Trigonal Pb3SiC6 from first principles

Pb3SiC6 was built from Ge3SiC6 (R3m; itself made from C by substitution) by replacing Ge by Pb.

We optimised the atoms and lattice with plane-wave r2SCAN+rVV10 in VASP, keeping the symmetry. We then ran the hybrid HSE06 (VASP) on the result. For comparison we relaxed it with BEEF-vdW (VASP).

Computing times, on virtual CPUs of a shared Intel Xeon server
Method | k-points | One run
r2SCAN+rVV10 (VASP) | 11×11×11 | 3 min on 12 CPUs
BEEF-vdW (VASP) | 11×11×11 | 3 min on 6 CPUs
TPSS (VASP) | 11×11×11 | 13 min on 2 CPUs
HSE06 (VASP) | 10×10×10 | 4 h on 16 CPUs
One run is the wall time to compute the 10-atom cell from scratch, at fixed geometry with those k-points, plus any analysis of its bands, orbitals and charges, which differs between methods. HSE06 (VASP) takes its exact exchange from every second k-point along each axis.

A machine-learned potential finds that this structure, once disturbed, distorts and gains at least 686 meV per atom. The formation energy's elemental references include diamond-cubic C. HSE06 tends to make a metal's bands too wide and its moments too large, so a GGA is often nearer to measurement. BEEF-vdW is a GGA with nonlocal correlation for dispersion forces, fitted with surface chemistry in mind. The density of states is a broadened average over interpolated bands, and can be 20% or more from the value at the Fermi level itself.

Property | r2SCAN+rVV10 | HSE06 | BEEF-vdW
Formation energy (eV/atom) | 1.503 | n/a | 1.487
Volume per atom (Å³) | 14.69 | n/a | 15.53
Density of states at E_F (states/eV per atom) | 0.27 | 0.21 | 0.29

It has no band gap in r2SCAN+rVV10, and the states at the Fermi level are mainly C p and Pb p. It has none in HSE06 either.

In r2SCAN+rVV10 it is unstable against its elements.

Trigonal, R3m (No. 160, hexagonal axes), with a = 3.031 Å, c = 55.380 Å
C 3a (0, 0, 0.5845), 3a (0, 0, 0.2459), 3a (0, 0, 0.8289), 3a (0, 0, 0.8047), 3a (0, 0, 0.4587), 3a (0, 0, 0.4345)
Si 3a (0, 0, 0.6204)
Pb 3a (0, 0, 0.0082), 3a (0, 0, 0.1901), 3a (0, 0, 0.0740)